Relaxed structures: CoSi2

The outermost plane of Si on both faces of a (111) film of CoSi2 was replaced by Ti, Cu or W. The film has 12 atoms in its cell. They relaxed, at the in-plane lattice that an earlier step gave it.

A (111) film of CoSi2, about 12 Å thick, relaxed in PBE (GPAW):
12
Lattice="3.7985 0 0 -1.8993 3.2896 0 0 0 23.8272" pbc="T T F"
Si 0 0 6.625
Co 1.899 1.097 7.287
Si 0 2.193 8.052
Si 1.899 1.097 9.599
Co 0 2.193 10.381
Si 0 0 11.116
Si 0 2.193 12.711
Co 0 0 13.446
Si 1.899 1.097 14.228
Si 0 0 15.775
Co 1.899 1.097 16.54
Si 0 2.193 17.202

A (111) film of CoSi2, about 12 Å thick, with Ti for the outermost Si, relaxed in PBE (GPAW):
12
Lattice="3.7985 0 0 -1.8993 3.2896 0 0 0 23.577" pbc="T T F"
Ti 0 0 6.216
Co 1.899 1.097 7.161
Si 0 2.193 7.87
Si 1.899 1.097 9.451
Co 0 2.193 10.249
Si 0 0 10.999
Si 0 2.193 12.578
Co 0 0 13.328
Si 1.899 1.097 14.126
Si 0 0 15.707
Co 1.899 1.097 16.416
Ti 0 2.193 17.361

A (111) film of CoSi2, about 12 Å thick, with Cu for the outermost Si, relaxed in PBE (GPAW):
12
Lattice="3.7985 0 0 -1.8993 3.2896 0 0 0 23.577" pbc="T T F"
Cu 0 0 6.348
Co 1.899 1.097 7.236
Si 0 2.193 7.872
Si 1.899 1.097 9.48
Co 0 2.193 10.23
Si 0 0 11.015
Si 0 2.193 12.562
Co 0 0 13.347
Si 1.899 1.097 14.097
Si 0 0 15.705
Co 1.899 1.097 16.341
Cu 0 2.193 17.229

A (111) film of CoSi2, about 12 Å thick, with W for the outermost Si, spin-polarized, relaxed in PBE (GPAW):
12
Lattice="3.7985 0 0 -1.8993 3.2896 0 0 0 23.577" pbc="T T F"
W 0 0 6.281
Co 1.899 1.097 7.089
Si 0 2.193 7.92
Si 1.899 1.097 9.506
Co 0 2.193 10.217
Si 0 0 11.025
Si 0 2.193 12.552
Co 0 0 13.36
Si 1.899 1.097 14.071
Si 0 0 15.657
Co 1.899 1.097 16.488
W 0 2.193 17.296
